Relaxed structures: Be2SnGeAs4

Biaxial strain was applied to Be2SnGeAs4 in the (001) plane. Positive strain is tensile. The atoms and the rest of the lattice relaxed, so that the only stress is the imposed one.

Be2SnGeAs4 (I-4), relaxed in WC (GPAW):
{"group": "I-4", "cell": {"a": 5.492, "c": 11.066}, "sites": [["As", "8g", 0.207, 0.2366, 0.8703], ["Be", "2a", 0, 0, 0], ["Be", "2d", 0, 0.5, 0.75], ["Ge", "2c", 0, 0.5, 0.25], ["Sn", "2b", 0, 0, 0.5]]}

Be2SnGeAs4 (I-4), relaxed in mBEEF (VASP):
{"group": "I-4", "cell": {"a": 5.508, "c": 11.048}, "sites": [["As", "8g", 0.2096, 0.2361, 0.8702], ["Be", "2a", 0, 0, 0], ["Be", "2d", 0, 0.5, 0.75], ["Ge", "2c", 0, 0.5, 0.25], ["Sn", "2b", 0, 0, 0.5]]}

Be2SnGeAs4 (I-4), -1% biaxial strain in the (001) plane, relaxed in HSE06 (our DFT code):
{"group": "I-4", "cell": {"a": 5.445, "c": 11.143}, "sites": [["As", "8g", 0.2086, 0.2366, 0.8703], ["Be", "2a", 0, 0, 0], ["Be", "2d", 0, 0.5, 0.75], ["Ge", "2c", 0, 0.5, 0.25], ["Sn", "2b", 0, 0, 0.5]]}

Be2SnGeAs4 (I-4), -1% biaxial strain in the (001) plane, relaxed in PBEsol (our DFT code):
{"group": "I-4", "cell": {"a": 5.426, "c": 11.131}, "sites": [["As", "8g", 0.2053, 0.2362, 0.8701], ["Be", "2a", 0, 0, 0], ["Be", "2d", 0, 0.5, 0.75], ["Ge", "2c", 0, 0.5, 0.25], ["Sn", "2b", 0, 0, 0.5]]}

Be2SnGeAs4 (I-4), -1% biaxial strain in the (001) plane, relaxed in r2SCAN (our DFT code):
{"group": "I-4", "cell": {"a": 5.453, "c": 11.162}, "sites": [["As", "8g", 0.2089, 0.2363, 0.8702], ["Be", "2a", 0, 0, 0], ["Be", "2d", 0, 0.5, 0.75], ["Ge", "2c", 0, 0.5, 0.25], ["Sn", "2b", 0, 0, 0.5]]}

Be2SnGeAs4 (I-4), -1% biaxial strain in the (001) plane, relaxed in WC (GPAW):
{"group": "I-4", "cell": {"a": 5.437, "c": 11.156}, "sites": [["As", "8g", 0.2059, 0.2366, 0.8703], ["Be", "2a", 0, 0, 0], ["Be", "2d", 0, 0.5, 0.75], ["Ge", "2c", 0, 0.5, 0.25], ["Sn", "2b", 0, 0, 0.5]]}

Be2SnGeAs4 (I-4), -1% biaxial strain in the (001) plane, relaxed in mBEEF (VASP):
{"group": "I-4", "cell": {"a": 5.453, "c": 11.12}, "sites": [["As", "8g", 0.2085, 0.2361, 0.8701], ["Be", "2a", 0, 0, 0], ["Be", "2d", 0, 0.5, 0.75], ["Ge", "2c", 0, 0.5, 0.25], ["Sn", "2b", 0, 0, 0.5]]}

Be2SnGeAs4 (I-4), +1% biaxial strain in the (001) plane, relaxed in HSE06 (our DFT code):
{"group": "I-4", "cell": {"a": 5.555, "c": 10.981}, "sites": [["As", "8g", 0.2109, 0.2366, 0.8704], ["Be", "2a", 0, 0, 0], ["Be", "2d", 0, 0.5, 0.75], ["Ge", "2c", 0, 0.5, 0.25], ["Sn", "2b", 0, 0, 0.5]]}

Be2SnGeAs4 (I-4), +1% biaxial strain in the (001) plane, relaxed in PBEsol (our DFT code):
{"group": "I-4", "cell": {"a": 5.536, "c": 10.954}, "sites": [["As", "8g", 0.2076, 0.2362, 0.8702], ["Be", "2a", 0, 0, 0], ["Be", "2d", 0, 0.5, 0.75], ["Ge", "2c", 0, 0.5, 0.25], ["Sn", "2b", 0, 0, 0.5]]}

Be2SnGeAs4 (I-4), +1% biaxial strain in the (001) plane, relaxed in r2SCAN (our DFT code):
{"group": "I-4", "cell": {"a": 5.564, "c": 10.997}, "sites": [["As", "8g", 0.2111, 0.2362, 0.8703], ["Be", "2a", 0, 0, 0], ["Be", "2d", 0, 0.5, 0.75], ["Ge", "2c", 0, 0.5, 0.25], ["Sn", "2b", 0, 0, 0.5]]}

Be2SnGeAs4 (I-4), +1% biaxial strain in the (001) plane, relaxed in WC (GPAW):
{"group": "I-4", "cell": {"a": 5.547, "c": 10.975}, "sites": [["As", "8g", 0.2081, 0.2365, 0.8703], ["Be", "2a", 0, 0, 0], ["Be", "2d", 0, 0.5, 0.75], ["Ge", "2c", 0, 0.5, 0.25], ["Sn", "2b", 0, 0, 0.5]]}

Be2SnGeAs4 (I-4), +1% biaxial strain in the (001) plane, relaxed in mBEEF (VASP):
{"group": "I-4", "cell": {"a": 5.563, "c": 10.979}, "sites": [["As", "8g", 0.2107, 0.2361, 0.8702], ["Be", "2a", 0, 0, 0], ["Be", "2d", 0, 0.5, 0.75], ["Ge", "2c", 0, 0.5, 0.25], ["Sn", "2b", 0, 0, 0.5]]}

Be2SnGeAs4 (I-4), +2% biaxial strain in the (001) plane, relaxed in HSE06 (our DFT code):
{"group": "I-4", "cell": {"a": 5.61, "c": 10.898}, "sites": [["As", "8g", 0.212, 0.2365, 0.8704], ["Be", "2a", 0, 0, 0], ["Be", "2d", 0, 0.5, 0.75], ["Ge", "2c", 0, 0.5, 0.25], ["Sn", "2b", 0, 0, 0.5]]}

Be2SnGeAs4 (I-4), +2% biaxial strain in the (001) plane, relaxed in PBEsol (our DFT code):
{"group": "I-4", "cell": {"a": 5.591, "c": 10.864}, "sites": [["As", "8g", 0.2087, 0.2361, 0.8702], ["Be", "2a", 0, 0, 0], ["Be", "2d", 0, 0.5, 0.75], ["Ge", "2c", 0, 0.5, 0.25], ["Sn", "2b", 0, 0, 0.5]]}

Be2SnGeAs4 (I-4), +2% biaxial strain in the (001) plane, relaxed in r2SCAN (our DFT code):
{"group": "I-4", "cell": {"a": 5.619, "c": 10.914}, "sites": [["As", "8g", 0.2122, 0.2362, 0.8703], ["Be", "2a", 0, 0, 0], ["Be", "2d", 0, 0.5, 0.75], ["Ge", "2c", 0, 0.5, 0.25], ["Sn", "2b", 0, 0, 0.5]]}

Be2SnGeAs4 (I-4), +2% biaxial strain in the (001) plane, relaxed in WC (GPAW):
{"group": "I-4", "cell": {"a": 5.602, "c": 10.883}, "sites": [["As", "8g", 0.2092, 0.2365, 0.8703], ["Be", "2a", 0, 0, 0], ["Be", "2d", 0, 0.5, 0.75], ["Ge", "2c", 0, 0.5, 0.25], ["Sn", "2b", 0, 0, 0.5]]}

Be2SnGeAs4 (I-4), +2% biaxial strain in the (001) plane, relaxed in mBEEF (VASP):
{"group": "I-4", "cell": {"a": 5.618, "c": 10.908}, "sites": [["As", "8g", 0.2117, 0.2361, 0.8703], ["Be", "2a", 0, 0, 0], ["Be", "2d", 0, 0.5, 0.75], ["Ge", "2c", 0, 0.5, 0.25], ["Sn", "2b", 0, 0, 0.5]]}

Be2SnGeAs4 (I-4), +2% biaxial strain in the (001) plane, other dimensions held, relaxed in HSE06 (our DFT code):
{"group": "I-4", "cell": {"a": 5.61, "c": 11.062}, "sites": [["As", "8g", 0.2124, 0.2366, 0.8705], ["Be", "2a", 0, 0, 0], ["Be", "2d", 0, 0.5, 0.75], ["Ge", "2c", 0, 0.5, 0.25], ["Sn", "2b", 0, 0, 0.5]]}

Be2SnGeAs4 (I-4), +2% biaxial strain in the (001) plane, other dimensions held, relaxed in PBEsol (our DFT code):
{"group": "I-4", "cell": {"a": 5.591, "c": 11.043}, "sites": [["As", "8g", 0.209, 0.2363, 0.8703], ["Be", "2a", 0, 0, 0], ["Be", "2d", 0, 0.5, 0.75], ["Ge", "2c", 0, 0.5, 0.25], ["Sn", "2b", 0, 0, 0.5]]}

Be2SnGeAs4 (I-4), +2% biaxial strain in the (001) plane, other dimensions held, relaxed in r2SCAN (our DFT code):
{"group": "I-4", "cell": {"a": 5.619, "c": 11.081}, "sites": [["As", "8g", 0.2125, 0.2363, 0.8704], ["Be", "2a", 0, 0, 0], ["Be", "2d", 0, 0.5, 0.75], ["Ge", "2c", 0, 0.5, 0.25], ["Sn", "2b", 0, 0, 0.5]]}

Be2SnGeAs4 (I-4), +2% biaxial strain in the (001) plane, other dimensions held, relaxed in WC (GPAW):
{"group": "I-4", "cell": {"a": 5.602, "c": 11.066}, "sites": [["As", "8g", 0.2096, 0.2366, 0.8704], ["Be", "2a", 0, 0, 0], ["Be", "2d", 0, 0.5, 0.75], ["Ge", "2c", 0, 0.5, 0.25], ["Sn", "2b", 0, 0, 0.5]]}

Be2SnGeAs4 (I-4), +2% biaxial strain in the (001) plane, other dimensions held, relaxed in mBEEF (VASP):
{"group": "I-4", "cell": {"a": 5.618, "c": 11.049}, "sites": [["As", "8g", 0.2119, 0.2363, 0.8704], ["Be", "2a", 0, 0, 0], ["Be", "2d", 0, 0.5, 0.75], ["Ge", "2c", 0, 0.5, 0.25], ["Sn", "2b", 0, 0, 0.5]]}
